Computed properties of HfBC (P63/mmc)

This crystal was built from ScBC (P63/mmc) by replacing Sc by Hf.

r2SCAN: meta-GGA DFT (our DFT code), gave the structure
PBEsol: plane-wave DFT (our DFT code), relaxed for itself

Computing times, on virtual CPUs of a shared Intel Xeon server
Method | k-points | One run
r2SCAN (our DFT code) | 16×16×6 | 56 s on 1 CPU
PBEsol (our DFT code) | 16×16×6 | 43 s on 1 CPU
TASK (VASP) | 16×16×6 | not given
r2SCAN+D3(BJ)-ATM (our DFT code) | 16×16×6 | 49 s on 1 CPU
HSE06 (our DFT code) | 13×13×5 | 1.7 min on 6 CPUs
One run is the wall time to compute the 6-atom cell from scratch, at fixed geometry with those k-points, plus any analysis of its bands, orbitals and charges, which differs between methods.

The formation energy's elemental references include diamond-cubic C. The plasma energy is the unscreened one, from the bands' slopes on the Fermi surface, which was sampled on a fine grid of its own, and not on the k-mesh. It is not the plasmon's energy, which is shifted by transitions between bands. Among metals that have been measured, Drude fits to optical data mostly come within 10% of such values for simple and noble metals. They are up to about 40% lower for transition metals and their compounds, and lower still for strongly correlated ones. The mean over directions is a root mean square. Spin-orbit coupling can matter with Hf: in tests on metals with 5d elements, it lowered the plasma energy by 5% typically and 17% at most. The resistivity is only the part that phonons cause in a perfect, ordered crystal, by the Boltzmann equation with harmonic phonons and no thermal expansion. In tests, half of 74 compounds measured 1.1 to 2 times r2SCAN's value, or 1.2 to 2.1 times PBEsol's, in part from their defects. A quarter measured more, carbides often several times as much, and a few about a third less than was computed. Spin-orbit coupling is left out, and can matter with Hf: in tests with Ta, W, Re, Ir and Pt, leaving it out put the resistivity 4 to 36% low. The mean over directions is the inverse of the mean conductivity, and is near a polycrystal's value.

The crystal is hexagonal (P63/mmc). Its primitive cell in extended XYZ format, in Å:
6
Lattice="2.9292 0 0 -1.4646 2.5368 0 0 0 7.5945" pbc="T T T"
B 0 1.691 1.899
B 1.465 0.846 5.696
C 0 1.691 5.696
C 1.465 0.846 1.899
Hf 0 0 0
Hf 0 0 3.797

Property | Method and value
Formation energy (eV/atom) | r2SCAN gives −0.334, PBEsol gives −0.369
Volume per atom (Å³) | r2SCAN gives 9.41, PBEsol gives 9.21
Resistivity from phonons at 300 K (mean over directions), in μΩ cm | r2SCAN gives 22.1, PBEsol gives 20.7
Drude plasma energy (mean over directions), in eV | r2SCAN gives 7.50, PBEsol gives 7.43

It has no band gap in r2SCAN, and the states at the Fermi level are mainly Hf d. It has none in HSE06 either.

At 0 K, r2SCAN finds no imaginary vibration in a supercell of 300 atoms.